Relaxed structures: Zr4GaC2

In Zr4GaC2, one Zr atom in 24 (4-fold site) was replaced by Hf or Ta. All runs used one cell of 42 atoms, in which the atoms and the lattice relaxed.

Zr4GaC2 (Cmcm), relaxed in HSE06:
{"group": "Cmcm", "cell": {"a": 3.41, "b": 11.324, "c": 11.849}, "sites": [["C", "8f", 0, 0.3637, 0.0599], ["Ga", "4c", 0, 0.1103, 0.25], ["Zr", "4a", 0, 0, 0], ["Zr", "4c", 0, 0.4233, 0.25], ["Zr", "8f", 0, 0.2616, 0.6065]]}

Hf substituting for Zr (4-fold site) in Zr4GaC2 (Cmcm), 1 in 24, relaxed in r2SCAN:
{"group": "C2/m", "cell": {"a": 11.35, "b": 10.264, "c": 11.865, "beta": 90.03}, "sites": [["C", "4i", 0.1363, 0.5, 0.44], ["C", "4i", 0.1363, 0.5, 0.06], ["C", "8j", 0.1349, 0.1653, 0.0593], ["C", "8j", 0.1362, 0.1667, 0.4399], ["Ga", "4i", 0.1104, 0, 0.7505], ["Ga", "8j", 0.1102, 0.3336, 0.7502], ["Hf", "2a", 0, 0, 0], ["Zr", "2c", 0, 0, 0.5], ["Zr", "4g", 0, 0.3331, 0], ["Zr", "4h", 0, 0.3334, 0.5], ["Zr", "4i", 0.0759, 0.5, 0.2499], ["Zr", "4i", 0.238, 0.5, 0.607], ["Zr", "4i", 0.2384, 0.5, 0.8933], ["Zr", "8j", 0.0755, 0.1665, 0.2499], ["Zr", "8j", 0.2379, 0.1667, 0.607], ["Zr", "8j", 0.2382, 0.167, 0.893]]}

Hf substituting for Zr (4-fold site) in Zr4GaC2 (Cmcm), 1 in 24, relaxed in PBEsol:
{"group": "C2/m", "cell": {"a": 11.255, "b": 10.166, "c": 11.757, "beta": 90.03}, "sites": [["C", "4i", 0.136, 0.5, 0.0603], ["C", "4i", 0.1361, 0.5, 0.4397], ["C", "8j", 0.1348, 0.1655, 0.0597], ["C", "8j", 0.1359, 0.1667, 0.4396], ["Ga", "4i", 0.1102, 0, 0.7505], ["Ga", "8j", 0.1099, 0.3335, 0.7501], ["Hf", "2a", 0, 0, 0], ["Zr", "2c", 0, 0, 0.5], ["Zr", "4g", 0, 0.3332, 0], ["Zr", "4h", 0, 0.3334, 0.5], ["Zr", "4i", 0.0761, 0.5, 0.2499], ["Zr", "4i", 0.2377, 0.5, 0.6068], ["Zr", "4i", 0.238, 0.5, 0.8935], ["Zr", "8j", 0.0757, 0.1665, 0.2499], ["Zr", "8j", 0.2375, 0.1667, 0.6068], ["Zr", "8j", 0.2379, 0.167, 0.8933]]}

Hf substituting for Zr (4-fold site) in Zr4GaC2 (Cmcm), 1 in 24, relaxed in HSE06:
{"group": "C2/m", "cell": {"a": 11.315, "b": 10.224, "c": 11.847, "beta": 90.02}, "sites": [["C", "4i", 0.1364, 0.5, 0.4401], ["C", "4i", 0.1364, 0.5, 0.0599], ["C", "8j", 0.1353, 0.1657, 0.0594], ["C", "8j", 0.1363, 0.1667, 0.44], ["Ga", "4i", 0.1106, 0, 0.7503], ["Ga", "8j", 0.1104, 0.3335, 0.7501], ["Hf", "2a", 0, 0, 0], ["Zr", "2c", 0, 0, 0.5], ["Zr", "4g", 0, 0.3333, 0], ["Zr", "4h", 0, 0.3334, 0.5], ["Zr", "4i", 0.0768, 0.5, 0.2499], ["Zr", "4i", 0.2384, 0.5, 0.6066], ["Zr", "4i", 0.2387, 0.5, 0.8936], ["Zr", "8j", 0.0765, 0.1666, 0.25], ["Zr", "8j", 0.2383, 0.1667, 0.6065], ["Zr", "8j", 0.2386, 0.1669, 0.8935]]}

Ta substituting for Zr (4-fold site) in Zr4GaC2 (Cmcm), 1 in 24, relaxed in r2SCAN:
{"group": "C2/m", "cell": {"a": 11.311, "b": 10.23, "c": 11.861, "beta": 90.14}, "sites": [["C", "4i", 0.1361, 0.5, 0.0597], ["C", "4i", 0.1362, 0.5, 0.4395], ["C", "8j", 0.1315, 0.1621, 0.0583], ["C", "8j", 0.1358, 0.1669, 0.4397], ["Ga", "4i", 0.1115, 0, 0.753], ["Ga", "8j", 0.1108, 0.3344, 0.7502], ["Ta", "2a", 0, 0, 0], ["Zr", "2c", 0, 0, 0.5], ["Zr", "4g", 0, 0.3318, 0], ["Zr", "4h", 0, 0.3335, 0.5], ["Zr", "4i", 0.0764, 0.5, 0.2491], ["Zr", "4i", 0.2384, 0.5, 0.6068], ["Zr", "4i", 0.2397, 0.5, 0.8942], ["Zr", "8j", 0.0747, 0.166, 0.2495], ["Zr", "8j", 0.2377, 0.1669, 0.6073], ["Zr", "8j", 0.2387, 0.1682, 0.8933]]}

Ta substituting for Zr (4-fold site) in Zr4GaC2 (Cmcm), 1 in 24, relaxed in PBEsol:
{"group": "C2/m", "cell": {"a": 11.219, "b": 10.133, "c": 11.754, "beta": 90.14}, "sites": [["C", "4i", 0.1357, 0.5, 0.0599], ["C", "4i", 0.1361, 0.5, 0.4393], ["C", "8j", 0.1314, 0.1623, 0.0586], ["C", "8j", 0.1356, 0.1669, 0.4393], ["Ga", "4i", 0.1114, 0, 0.7532], ["Ga", "8j", 0.1106, 0.3343, 0.7502], ["Ta", "2a", 0, 0, 0], ["Zr", "2c", 0, 0, 0.5], ["Zr", "4g", 0, 0.332, 0], ["Zr", "4h", 0, 0.3335, 0.5], ["Zr", "4i", 0.0765, 0.5, 0.2492], ["Zr", "4i", 0.2381, 0.5, 0.6066], ["Zr", "4i", 0.2396, 0.5, 0.8943], ["Zr", "8j", 0.0748, 0.1661, 0.2496], ["Zr", "8j", 0.2374, 0.1669, 0.6071], ["Zr", "8j", 0.2388, 0.1683, 0.8935]]}

Ta substituting for Zr (4-fold site) in Zr4GaC2 (Cmcm), 1 in 24, relaxed in HSE06:
{"group": "C2/m", "cell": {"a": 11.276, "b": 10.188, "c": 11.839, "beta": 90.14}, "sites": [["C", "4i", 0.1362, 0.5, 0.0597], ["C", "4i", 0.1362, 0.5, 0.4395], ["C", "8j", 0.1318, 0.1624, 0.0584], ["C", "8j", 0.1358, 0.1668, 0.4398], ["Ga", "4i", 0.1117, 0, 0.7529], ["Ga", "8j", 0.1111, 0.3343, 0.7501], ["Ta", "2a", 0, 0, 0], ["Zr", "2c", 0, 0, 0.5], ["Zr", "4g", 0, 0.3317, 0], ["Zr", "4h", 0, 0.3336, 0.5], ["Zr", "4i", 0.0772, 0.5, 0.2491], ["Zr", "4i", 0.2388, 0.5, 0.6064], ["Zr", "4i", 0.24, 0.5, 0.8946], ["Zr", "8j", 0.0756, 0.1659, 0.2495], ["Zr", "8j", 0.2382, 0.1669, 0.6069], ["Zr", "8j", 0.2391, 0.1681, 0.8937]]}
